Relaxed structures: VRh3

In VRh3, one Rh atom in 24 was replaced by Ag or Au. All runs used one cell of 32 atoms, in which the atoms and the lattice relaxed.

Ag substituting for Rh in VRh3 (Pm-3m), 1 in 24, relaxed in r2SCAN:
{"group": "P4/mmm", "cell": {"a": 7.585, "c": 7.529}, "sites": [["Ag", "1a", 0, 0, 0], ["Rh", "1b", 0, 0, 0.5], ["Rh", "1c", 0.5, 0.5, 0], ["Rh", "1d", 0.5, 0.5, 0.5], ["Rh", "2e", 0, 0.5, 0.5], ["Rh", "2f", 0, 0.5, 0], ["Rh", "8s", 0, 0.252, 0.2537], ["Rh", "8t", 0.2505, 0.5, 0.2495], ["V", "4j", 0.2573, 0.2573, 0], ["V", "4k", 0.2486, 0.2486, 0.5]]}

Ag substituting for Rh in VRh3 (Pm-3m), 1 in 24, relaxed in PBEsol:
{"group": "P4/mmm", "cell": {"a": 7.544, "c": 7.494}, "sites": [["Ag", "1a", 0, 0, 0], ["Rh", "1b", 0, 0, 0.5], ["Rh", "1c", 0.5, 0.5, 0], ["Rh", "1d", 0.5, 0.5, 0.5], ["Rh", "2e", 0, 0.5, 0.5], ["Rh", "2f", 0, 0.5, 0], ["Rh", "8s", 0, 0.2519, 0.2535], ["Rh", "8t", 0.2504, 0.5, 0.2495], ["V", "4j", 0.2568, 0.2568, 0], ["V", "4k", 0.2488, 0.2488, 0.5]]}

Ag substituting for Rh in VRh3 (Pm-3m), 1 in 24, relaxed in r2SCAN+SOC:
{"group": "P4/mmm", "cell": {"a": 7.586, "c": 7.529}, "sites": [["Ag", "1a", 0, 0, 0], ["Rh", "1b", 0, 0, 0.5], ["Rh", "1c", 0.5, 0.5, 0], ["Rh", "1d", 0.5, 0.5, 0.5], ["Rh", "2e", 0, 0.5, 0.5], ["Rh", "2f", 0, 0.5, 0], ["Rh", "8s", 0, 0.2519, 0.2537], ["Rh", "8t", 0.2505, 0.5, 0.2495], ["V", "4j", 0.2573, 0.2573, 0], ["V", "4k", 0.2486, 0.2486, 0.5]]}

Ag substituting for Rh in VRh3 (Pm-3m), 1 in 24, relaxed in HSE06:
{"group": "P4/mmm", "cell": {"a": 7.546, "c": 7.482}, "sites": [["Ag", "1a", 0, 0, 0], ["Rh", "1b", 0, 0, 0.5], ["Rh", "1c", 0.5, 0.5, 0], ["Rh", "1d", 0.5, 0.5, 0.5], ["Rh", "2e", 0, 0.5, 0.5], ["Rh", "2f", 0, 0.5, 0], ["Rh", "8s", 0, 0.2522, 0.2544], ["Rh", "8t", 0.2507, 0.5, 0.2492], ["V", "4j", 0.258, 0.258, 0], ["V", "4k", 0.2481, 0.2481, 0.5]]}

Au substituting for Rh in VRh3 (Pm-3m), 1 in 24, relaxed in r2SCAN:
{"group": "P4/mmm", "cell": {"a": 7.581, "c": 7.542}, "sites": [["Au", "1a", 0, 0, 0], ["Rh", "1b", 0, 0, 0.5], ["Rh", "1c", 0.5, 0.5, 0], ["Rh", "1d", 0.5, 0.5, 0.5], ["Rh", "2e", 0, 0.5, 0.5], ["Rh", "2f", 0, 0.5, 0], ["Rh", "8s", 0, 0.2519, 0.2538], ["Rh", "8t", 0.2504, 0.5, 0.2494], ["V", "4j", 0.2568, 0.2568, 0], ["V", "4k", 0.2489, 0.2489, 0.5]]}

Au substituting for Rh in VRh3 (Pm-3m), 1 in 24, relaxed in PBEsol:
{"group": "P4/mmm", "cell": {"a": 7.541, "c": 7.507}, "sites": [["Au", "1a", 0, 0, 0], ["Rh", "1b", 0, 0, 0.5], ["Rh", "1c", 0.5, 0.5, 0], ["Rh", "1d", 0.5, 0.5, 0.5], ["Rh", "2e", 0, 0.5, 0.5], ["Rh", "2f", 0, 0.5, 0], ["Rh", "8s", 0, 0.2519, 0.2536], ["Rh", "8t", 0.2504, 0.5, 0.2494], ["V", "4j", 0.2565, 0.2565, 0], ["V", "4k", 0.2491, 0.2491, 0.5]]}

Au substituting for Rh in VRh3 (Pm-3m), 1 in 24, relaxed in r2SCAN+SOC:
{"group": "P4/mmm", "cell": {"a": 7.581, "c": 7.542}, "sites": [["Au", "1a", 0, 0, 0], ["Rh", "1b", 0, 0, 0.5], ["Rh", "1c", 0.5, 0.5, 0], ["Rh", "1d", 0.5, 0.5, 0.5], ["Rh", "2e", 0, 0.5, 0.5], ["Rh", "2f", 0, 0.5, 0], ["Rh", "8s", 0, 0.2518, 0.2536], ["Rh", "8t", 0.2504, 0.5, 0.2494], ["V", "4j", 0.2566, 0.2566, 0], ["V", "4k", 0.2489, 0.2489, 0.5]]}

Au substituting for Rh in VRh3 (Pm-3m), 1 in 24, relaxed in HSE06:
{"group": "P4/mmm", "cell": {"a": 7.54, "c": 7.496}, "sites": [["Au", "1a", 0, 0, 0], ["Rh", "1b", 0, 0, 0.5], ["Rh", "1c", 0.5, 0.5, 0], ["Rh", "1d", 0.5, 0.5, 0.5], ["Rh", "2e", 0, 0.5, 0.5], ["Rh", "2f", 0, 0.5, 0], ["Rh", "8s", 0, 0.2519, 0.2541], ["Rh", "8t", 0.2505, 0.5, 0.2492], ["V", "4j", 0.2574, 0.2574, 0], ["V", "4k", 0.2485, 0.2485, 0.5]]}
